Trigonal Mg2Zn2SnGe3O12 from first principles

This crystal was modelled from MgZnSn2O6 (R3; itself made from ZnSnO3 by substitution) by replacing 75% of the Sn by Ge in an ordered pattern.

VASP relaxed the cell in PBE, with PBE PAW potentials (O, Mg, Zn, Ge_d, Sn_d), a 520 eV cutoff, Gaussian smearing of 0.02 eV. That geometry also served for the hybrid HSE06@PBE (GPAW). A copy was also relaxed with the machine-learned potential MACE-MPA-0.

Computing times, on virtual CPUs of a shared server
Method | k-points | One run
PBE (VASP) | 4×4×4 | not given
HSE06@PBE (GPAW) | 3×3×3 | 15 min on 6 CPUs
MACE-MPA-0 | n/a | under 1 s on 1 CPU
One run is the wall time to compute the 20-atom cell from scratch, at fixed geometry with those k-points, plus any analysis of its bands, orbitals and charges, which differs between methods.

Band gap (eV): PBE gives 2.39, HSE06@PBE gives 4.15
Formation energy (eV/atom): PBE gives −1.818, MACE-MPA-0 gives −1.970
Volume per atom (Å³): PBE gives 10.59, MACE-MPA-0 gives 10.61
Bulk modulus (GPa): MACE-MPA-0 gives 155
Harmonic-mean electron mass (m_e): PBE gives 0.256

In PBE the gap is indirect; the valence edge is mainly O p.

At 0 K, MACE-MPA-0 finds no imaginary vibration in a supercell of 80 atoms. Its PBE energy of mixing from MgZnSn2O6 and MgZnGe2O6 in the R3 structure is +16 meV/atom.

The crystal is trigonal, R3 (No. 146, hexagonal axes), with a = 5.108 Å, c = 28.127 Å. Its sites are O 9b (0.2926, 0.3282, 0.1247), 9b (0.0156, 0.6342, 0.2891), 9b (0.0361, 0.3785, 0.0446), 9b (0.3721, 0.0166, 0.2130); Mg 3a (0, 0, 0.6771), 3a (0, 0, 0.1811); Zn 3a (0, 0, 0.8156), 3a (0, 0, 0.3159); Ge 3a (0, 0, 0.9220), 3a (0, 0, 0.4234), 3a (0, 0, 0.5766); Sn 3a (0, 0, 0.0743). Mg has 6 O at 2.03 to 2.25 Å; Zn has 6 O at 2.02 to 2.39 Å; Sn has 6 O at 2.03 to 2.13 Å.